Crystal record: V3ZnO6 (Cmmm)

The starting structure is that of Pt3ZnO6 (Cmmm), with Pt replaced by V.

Method
VASP relaxed the atoms and the lattice in PBE+U, with PBE PAW potentials (O, V_pv, Zn), a 520 eV cutoff, Gaussian smearing of 0.05 eV, U = 3.25 eV on V d and 4×4×8 k-points along the computed cell's own vectors. r2SCAN was run once at that geometry, with no U, from the same starting spins. The spins are collinear and spin–orbit coupling is left out, so no moment has an orbital part. An atom's moment is the part within a sphere round it, so the atoms' moments needn't add up to the cell's. In a test, such moments on V to Ni lay typically 0.2 to 0.4 μB from measured ordered moments. In a test, a search of spin orders like the one below ended with antiparallel spins for three in four known antiferromagnets, and with parallel ones for seven in eight ferromagnets.

Computing times, on virtual CPUs of a shared Intel Xeon server
Method | k-points | Work | Runs | Total CPU time
PBE+U (VASP) | 4×4×8 | 1 cell of 10 atoms, relaxed | 10 | 6 h
r2SCAN (VASP) | 4×4×8 | 1 cell of 10 atoms, fixed geometry | 1 | 41 min
A total includes any relaxation, mostly from another method's geometry, and further runs for band edges, spin states, other properties or references, whose cells and meshes can differ.

A machine-learned potential finds that the relaxed structure, once disturbed, distorts and gains about 20 meV per atom or more. In a metal, r2SCAN tends to overstate moments. The PBE+U formation energy is against the pure elements, each relaxed by the same method but with no U on V. It includes the fitted corrections of Wang et al. (2021) that the Materials Project uses: −0.687 eV for each O and −1.700 eV for each V. In a test on known compounds, such values lay typically 0.05 eV per atom from measured enthalpies, and over 0.18 in one case of ten. It doesn't show whether the crystal is stable against other compounds.

Structure
The crystal is orthorhombic, Cmmm (No. 65), with a = 7.351 Å, b = 10.069 Å, c = 3.022 Å. These and the sites are of the conventional cell, and the computed one has 10 atoms.

Element | Site | Position | Spin moment in PBE+U (μB) | Spin moment in r2SCAN (μB)
O | 8p | 0.1872, 0.1359, 0 | −0.05 | −0.06
O | 4j | 0, 0.3481, 1/2 | −0.05 | −0.06
V | 4f | 1/4, 1/4, 1/2 | 1.31 | 1.39
V | 2a | 0, 0, 0 | 2.28 | 1.51
Zn | 2b | 0, 1/2, 0 | 0.00 | 0.00

Results
Property | Method and value
Net spin moment of the 10-atom cell | PBE+U gives 5.00 μB, r2SCAN gives 4.25 μB
Formation energy | PBE+U gives −2.137 eV/atom
Volume | PBE+U gives 11.18 Å³ per atom

In PBE+U the state given has parallel spins, and no gap or one of under 0.1 eV. Its spins started with sizes of 3 μB on V. The crystal was first relaxed from a start with parallel spins, and two other patterns of signs were then tried at that geometry. The first state is the one given. The nearest other had antiparallel spins that don't cancel, with a net moment of 0.25 μB for this cell, and lay 22 meV per atom of V above it. An order that wasn't tried may lie lower. The relaxation kept the symmetry of the atoms and their starting spins. Any distortions of under 0.02 Å were then averaged out. r2SCAN reached another spin state than PBE+U did.